Relaxed structures: Zr3Co2Cu3

A uniaxial stress strained Zr3Co2Cu3 along [0001]. Positive strain is tensile. Indices refer to the conventional cell of the ordered crystal (P-62m). The atoms and the rest of the lattice relaxed, so that the only stress is the imposed one.

Zr3Co2Cu3 (P-62m), -0.75% uniaxial strain along [0001], relaxed in r2SCAN (VASP):
{"group": "P-62m", "cell": {"a": 6.681, "c": 3.224}, "sites": [["Co", "2d", "1/3", "2/3", 0.5], ["Cu", "3g", 0, 0.2235, 0.5], ["Zr", "3f", 0, 0.588, 0]]}

Zr3Co2Cu3 (P-62m), -0.75% uniaxial strain along [0001], relaxed in PBEsol (GPAW):
{"group": "P-62m", "cell": {"a": 6.593, "c": 3.236}, "sites": [["Co", "2d", "1/3", "2/3", 0.5], ["Cu", "3g", 0, 0.2257, 0.5], ["Zr", "3f", 0, 0.5906, 0]]}

Zr3Co2Cu3 (P-62m), -1.5% uniaxial strain along [0001], relaxed in r2SCAN (VASP):
{"group": "P-62m", "cell": {"a": 6.701, "c": 3.199}, "sites": [["Co", "2d", "1/3", "2/3", 0.5], ["Cu", "3g", 0, 0.2229, 0.5], ["Zr", "3f", 0, 0.5874, 0]]}

Zr3Co2Cu3 (P-62m), -1.5% uniaxial strain along [0001], relaxed in PBEsol (GPAW):
{"group": "P-62m", "cell": {"a": 6.614, "c": 3.212}, "sites": [["Co", "2d", "1/3", "2/3", 0.5], ["Cu", "3g", 0, 0.2253, 0.5], ["Zr", "3f", 0, 0.59, 0]]}

Zr3Co2Cu3 (P-62m), -2.25% uniaxial strain along [0001], relaxed in r2SCAN (VASP):
{"group": "P-62m", "cell": {"a": 6.72, "c": 3.175}, "sites": [["Co", "2d", "1/3", "2/3", 0.5], ["Cu", "3g", 0, 0.2225, 0.5], ["Zr", "3f", 0, 0.5868, 0]]}

Zr3Co2Cu3 (P-62m), -2.25% uniaxial strain along [0001], relaxed in PBEsol (GPAW):
{"group": "P-62m", "cell": {"a": 6.635, "c": 3.187}, "sites": [["Co", "2d", "1/3", "2/3", 0.5], ["Cu", "3g", 0, 0.2248, 0.5], ["Zr", "3f", 0, 0.5893, 0]]}

Zr3Co2Cu3 (P-62m), -2.25% uniaxial strain along [0001], other dimensions held, relaxed in r2SCAN (VASP):
{"group": "P-62m", "cell": {"a": 6.661, "c": 3.175}, "sites": [["Co", "2d", "1/3", "2/3", 0.5], ["Cu", "3g", 0, 0.2227, 0.5], ["Zr", "3f", 0, 0.5888, 0]]}

Zr3Co2Cu3 (P-62m), -2.25% uniaxial strain along [0001], other dimensions held, relaxed in PBEsol (GPAW):
{"group": "P-62m", "cell": {"a": 6.571, "c": 3.187}, "sites": [["Co", "2d", "1/3", "2/3", 0.5], ["Cu", "3g", 0, 0.225, 0.5], ["Zr", "3f", 0, 0.5913, 0]]}
